Relaxed structures: Ta2VN3

One point defect at a time was put into Ta2VN3: V vacancy; B interstitial. The perfect cell has 24 atoms. Its lattice was held, and the atoms relaxed.

Ta2VN3 (P-6m2), relaxed in PBEsol (VASP):
{"group": "P-6m2", "cell": {"a": 2.873, "c": 8.369}, "sites": [["N", "1f", "2/3", "1/3", 0.5], ["N", "2i", "2/3", "1/3", 0.1548], ["Ta", "2g", 0, 0, 0.3268], ["V", "1a", 0, 0, 0]]}

A neutral V vacancy in Ta2VN3 (P-6m2), 24-atom cell, spin-polarized, relaxed in PBEsol (VASP):
{"group": "P-6m2", "cell": {"a": 5.745, "c": 8.369}, "sites": [["N", "1b", 0, 0, 0.5], ["N", "2g", 0, 0, 0.1531], ["N", "3k", 0.5014, 0.0029, 0.5], ["N", "6n", 0.0188, 0.5094, 0.1611], ["Ta", "2i", "2/3", "1/3", 0.3131], ["Ta", "6n", 0.1676, 0.3352, 0.3274], ["V", "3j", 0.1744, 0.3489, 0]]}

A neutral V vacancy in Ta2VN3 (P-6m2), 24-atom cell, spin-polarized, relaxed in r2SCAN (VASP):
{"group": "P-6m2", "cell": {"a": 5.778, "c": 8.413}, "sites": [["N", "1b", 0, 0, 0.5], ["N", "2g", 0, 0, 0.1532], ["N", "3k", 0.501, 0.002, 0.5], ["N", "6n", 0.0185, 0.5093, 0.1618], ["Ta", "2i", "2/3", "1/3", 0.3131], ["Ta", "6n", 0.1676, 0.3351, 0.3274], ["V", "3j", 0.1745, 0.3491, 0]]}

A neutral B interstitial in Ta2VN3 (P-6m2), 24-atom cell, relaxed in PBEsol (VASP):
{"group": "P-6m2", "cell": {"a": 5.745, "c": 8.369}, "sites": [["B", "1a", 0, 0, 0], ["N", "1e", "2/3", "1/3", 0], ["N", "2i", "2/3", "1/3", 0.3479], ["N", "3j", 0.1633, 0.3265, 0], ["N", "6n", 0.1673, 0.3347, 0.3456], ["Ta", "2h", "1/3", "2/3", 0.1761], ["Ta", "6n", 0.342, 0.171, 0.1801], ["V", "1d", "1/3", "2/3", 0.5], ["V", "3k", 0.3321, 0.1661, 0.5]]}

A neutral B interstitial in Ta2VN3 (P-6m2), 24-atom cell, relaxed in r2SCAN (VASP):
{"group": "P-6m2", "cell": {"a": 5.778, "c": 8.413}, "sites": [["B", "1a", 0, 0, 0], ["N", "1e", "2/3", "1/3", 0], ["N", "2i", "2/3", "1/3", 0.347], ["N", "3j", 0.1619, 0.3237, 0], ["N", "6n", 0.1671, 0.3342, 0.3446], ["Ta", "2h", "1/3", "2/3", 0.1769], ["Ta", "6n", 0.3425, 0.1712, 0.1805], ["V", "1d", "1/3", "2/3", 0.5], ["V", "3k", 0.3321, 0.1661, 0.5]]}
